Relaxed structures: Gd2BiO2

The amount of Ce in Gd2BiO2 was varied, by putting it in place of one Gd atom in cells of 25 and 10 atoms. In each cell the atoms and the lattice relaxed.

Ce substituting for Gd in Gd2BiO2 (I4/mmm), 10% Ce, spin-polarized, relaxed in PBEsol:
{"group": "I4", "cell": {"a": 8.683, "c": 13.32}, "sites": [["Bi", "2a", 0, 0, 0.5998], ["Bi", "8c", 0.1031, 0.301, 0.0999], ["Ce", "2a", 0, 0, 0.938], ["Gd", "2a", 0, 0, 0.2642], ["Gd", "8c", 0.0978, 0.2994, 0.4348], ["Gd", "8c", 0.1002, 0.3006, 0.7644], ["O", "4b", 0, 0.5, 0.3493], ["O", "8c", 0.099, 0.8014, 0.8516], ["O", "8c", 0.1012, 0.8003, 0.3491]]}

Ce substituting for Gd in Gd2BiO2 (I4/mmm), 25% Ce, spin-polarized, relaxed in PBEsol:
10
Lattice="-3.9002 3.9002 0 -3.9013 -3.9013 0 1.9507 1.9507 6.5593" pbc="T T T"
Gd -1.951 -1.951 2.132
Gd -1.95 1.95 2.131
O -1.942 0.001 3.283
O -0.001 1.942 3.283
O -3.899 1.958 3.283
O -1.958 3.899 3.283
Gd -3.901 -0.001 4.414
Ce 0 0 4.439
Bi -1.951 -1.951 6.551
Bi -1.95 1.95 6.557

Ce substituting for Gd in Gd2BiO2 (I4/mmm), 25% Ce, spin-polarized, relaxed in r2SCAN:
10
Lattice="-3.9451 3.9451 0 -3.9392 -3.9392 0 1.9696 1.9696 6.7494" pbc="T T T"
Bi -3.942 0.003 0.01
Bi 0 0 0.011
Gd -1.97 -1.97 2.229
Gd -1.973 1.973 2.223
O -3.942 -1.962 3.368
O -5.907 0.004 3.368
O -1.977 0.002 3.368
O -3.943 1.968 3.368
Gd -3.942 0.003 4.507
Ce 0 0 4.547

Ce substituting for Gd in Gd2BiO2 (I4/mmm), 25% Ce, spin-polarized, relaxed in HSE06:
10
Lattice="-3.9474 3.9474 0 -3.9335 -3.9335 0 1.9667 1.9667 6.8882" pbc="T T T"
Bi -3.94 0.007 0.025
Bi 0 0 0.029
Gd -1.967 -1.967 2.304
Gd -1.974 1.974 2.303
O -3.938 -1.947 3.426
O -5.895 0.01 3.426
O -1.986 0.004 3.426
O -3.943 1.961 3.426
Gd -3.94 0.007 4.555
Ce 0 0 4.633
